Sr3ZnFe2O6 (P4/mmm)

This crystal was built from Sr3CuFe2O6 (P4/mmm; itself made from SrFeO2 by substitution) by replacing Cu by Zn.

How was it computed?
Structure relaxed by PBE in the program VASP. Also run on that structure: PBEsol (Quantum ESPRESSO). Relaxed separately: the machine-learned potential SevenNet-l3i5.

Computing times, on virtual CPUs of a shared server
Method | k-points | One run
PBE (VASP) | 8×8×3 | not given
PBEsol (Quantum ESPRESSO) | 8×8×3 | 7.9 min on 8 CPUs
SevenNet-l3i5 | n/a | 1.5 s on 1 CPU
One run is the wall time to compute the 12-atom cell from scratch, at fixed geometry with those k-points, plus any analysis of its bands, orbitals and charges, which differs between methods.

The density of states is a broadened average over interpolated bands, and can be 20% or more from the value at the Fermi level itself. PBE often misses the gap of magnetic compounds like this one. The spins were started parallel, and another order may lie lower.

Where are the atoms?
{"space_group": "P4/mmm (No. 123)", "abc_angstrom": [3.981, 3.981, 10.527], "angles": [90, 90, 90], "sites": [["O", "2f", 0, 0.5, 0], ["O", "4i", 0, 0.5, 0.3337], ["Fe", "2g", 0, 0, 0.3357], ["Zn", "1a", 0, 0, 0], ["Sr", "2h", 0.5, 0.5, 0.1613], ["Sr", "1d", 0.5, 0.5, 0.5]]}

What does the calculation predict?
Property | Method and value
Formation energy (eV/atom) | PBE gives −1.931
Spin moment per atom (μB) | PBE gives 0.54, PBEsol gives 0.54
Volume per atom (Å³) | PBE gives 13.90, SevenNet-l3i5 gives 14.29
Bulk modulus (GPa) | SevenNet-l3i5 gives 95
Density of states within 0.4 eV of E_F (states/eV per atom) | PBE gives 0.35, PBEsol gives 0.39

It has no band gap in PBE, and the states at the Fermi level are mainly Fe d.

What is known of its stability?
At 0 K, SevenNet-l3i5 finds it unstable, with imaginary vibration in a supercell of 48 atoms (down to 146i cm⁻¹).